Relaxed structures: Cu

Films of Cu with (111) faces were cut to different thicknesses. Each has the bulk's composition, and bare surfaces. The in-plane lattice was held at the bulk's, and all atoms relaxed.

The (111) surface of Cu (Fm-3m), 8.3 Å film, relaxed in PBEsol (VASP):
4
Lattice="2.522 0 0 -1.261 2.1841 0 0 0 19.1972" pbc="T T F"
Cu 0 1.456 6.549
Cu 1.261 0.728 8.578
Cu 0 0 10.619
Cu 0 1.456 12.649
